Relaxed structures: WMo2

The outermost plane of Mo on both faces of a (001) film of WMo2 was replaced by Co or Ru. The film has 6 atoms in its cell. They relaxed, at the in-plane lattice that an earlier step gave it.

A (001) film of WMo2, about 13 Å thick ({110} on the underlying cubic axes), relaxed in PBEsol (VASP):
6
Lattice="2.7178 0 0 -0.9066 2.5622 0 0 0 24.1047" pbc="T T F"
Mo 0.906 1.281 6.582
W 0 0 8.713
Mo 0.906 1.281 10.944
Mo 0 0 13.16
W 0.906 1.281 15.392
Mo 0 0 17.522

A (001) film of WMo2, about 13 Å thick ({110} on the underlying cubic axes), with Co for the outermost Mo, spin-polarized, relaxed in PBEsol (VASP):
6
Lattice="2.7178 0 0 -0.9066 2.5622 0 0 0 23.9225" pbc="T T F"
Co 0.906 1.281 6.792
W 0 0 8.629
Mo 0.906 1.281 10.856
Mo 0 0 13.066
W 0.906 1.281 15.293
Co 0 0 17.131

A (001) film of WMo2, about 13 Å thick ({110} on the underlying cubic axes), with Ru for the outermost Mo, relaxed in PBEsol (VASP):
6
Lattice="2.7178 0 0 -0.9066 2.5622 0 0 0 23.9225" pbc="T T F"
Ru 0.906 1.281 6.598
W 0 0 8.618
Mo 0.906 1.281 10.856
Mo 0 0 13.066
W 0.906 1.281 15.304
Ru 0 0 17.325
